Computed properties of CaBi2ZrO6 (R3)

The starting structure is a calculated one from the Alexandria database (agm004954137).

How was it computed?
Structure relaxed by r2SCAN in our DFT code. Also run on that structure: the hybrid HSE06 (VASP). Relaxed separately: PBEsol (our DFT code) and the machine-learned potential MACE-MPA-0.

Computing times, on virtual CPUs of a shared AMD EPYC server
Method | k-points | One run
r2SCAN (our DFT code) | 5×5×5 | 47 s on 1 CPU
PBEsol (our DFT code) | 5×5×5 | 28 s on 1 CPU
r2SCAN+D3(BJ) (our DFT code) | 5×5×5 | 26 s on 1 CPU
v2-sregTM (VASP) | 5×5×5 | not given
r2SCAN0 (VASP) | 3×3×3 | not given
HSE06 (VASP) | 3×3×3 | not given
MACE-MPA-0 | n/a | under 1 s on 1 CPU
One run is the wall time to compute the 10-atom cell from scratch, at fixed geometry with those k-points, plus any analysis of its bands, orbitals and charges, which differs between methods.

Spin-orbit coupling is left out of the properties listed below, though the crystal holds Bi.

Where are the atoms?
The crystal is trigonal, R3 (No. 146, hexagonal axes), with a = 5.932 Å, c = 14.882 Å. Its sites are O 9b (0.0718, 0.3186, 0.1125), 9b (0.0565, 0.6398, 0.2741); Ca 3a (0, 0, 0.9988); Zr 3a (0, 0, 0.5029); Bi 3a (0, 0, 0.2160), 3a (0, 0, 0.7127). Ca has 6 O at 2.28 to 2.41 Å; Zr has 6 O at 2.05 to 2.21 Å.

What does the calculation predict?
Property | r2SCAN | HSE06 | PBEsol | MACE-MPA-0
Band gap (eV) | 3.61 | 4.33 | 3.15 | n/a
Formation energy (eV/atom) | −2.394 | n/a | −2.285 | −2.381
Volume per atom (Å³) | 15.12 | n/a | 14.78 | 15.72
Mean static permittivity | 31.5 | n/a | 37.3 | n/a
Bulk modulus (GPa) | n/a | n/a | 91 | 73
Harmonic-mean electron mass (m_e) | 0.877 | n/a | 1.048 | n/a
Long-wavelength refractive index | 2.25 | n/a | 2.39 | n/a
Shear modulus (GPa) | n/a | n/a | 31 | 30

In r2SCAN the gap is indirect; the valence edge is mainly O p.

What is known of its stability?
At 0 K, r2SCAN finds no imaginary vibration at the zone centre.